Crystal record: Rb2Si4O9 (P-1)

Rb2Si4O9 was modelled from K2Si4O9 (P-1) by replacing K by Rb.

Method
PBEsol: plane-wave DFT (VASP), gave the structure
PBE0@PBE: hybrid DFT (GPAW), at the PBEsol geometry
MACE-MPA-0+D3(BJ): machine-learned potential, relaxed for itself

Computing times, on virtual CPUs of a shared server
Method | k-points | One run
PBEsol (VASP) | 4×3×2 | not given
LAK (VASP) | 4×3×2 | not given
PBE0@PBE (GPAW) | 3×2×1 | 1.9 min on 16 CPUs
MACE-MPA-0+D3(BJ) | n/a | under 1 s on 1 CPU
One run is the wall time to compute the 30-atom cell from scratch, at fixed geometry with those k-points, plus any analysis of its bands, orbitals and charges, which differs between methods.

Structure
The crystal is triclinic, P-1 (No. 2), with a = 4.998 Å, b = 8.691 Å, c = 12.405 Å, α = 70.1°, β = 89.4°, γ = 89.1°. Its sites are O 2i (0.277, 0.341, 0.2788), 2i (0.096, 0.791, 0.5674), 2i (0.399, 0.596, 0.0970), 2i (0.405, 0.206, 0.4966), 2i (0.247, 0.312, 0.0739), 2i (0.102, 0.498, 0.8623), 2i (0.260, 0.019, 0.3726), 2i (0.232, 0.705, 0.3817), 2i (0.246, 0.178, 0.9069); Si 2i (0.713, 0.177, 0.5483), 2i (0.207, 0.438, 0.1447), 2i (0.213, 0.191, 0.3962), 2i (0.709, 0.661, 0.0642); Rb 2i (0.257, 0.421, 0.6453), 2i (0.240, 0.936, 0.1418).

Properties
Property | Method and value
Band gap (eV) | PBEsol gives 4.50, PBE0@PBE gives 7.02
Formation energy (eV/atom) | PBEsol gives −2.728, MACE-MPA-0+D3(BJ) gives −2.844
Volume per atom (Å³) | PBEsol gives 16.88, MACE-MPA-0+D3(BJ) gives 16.80
Bulk modulus (GPa) | MACE-MPA-0+D3(BJ) gives 24

In PBEsol the gap is nearly direct; the valence edge is mainly O p.

Stability
At 0 K, MACE-MPA-0+D3(BJ) finds no imaginary vibration in a supercell of 60 atoms.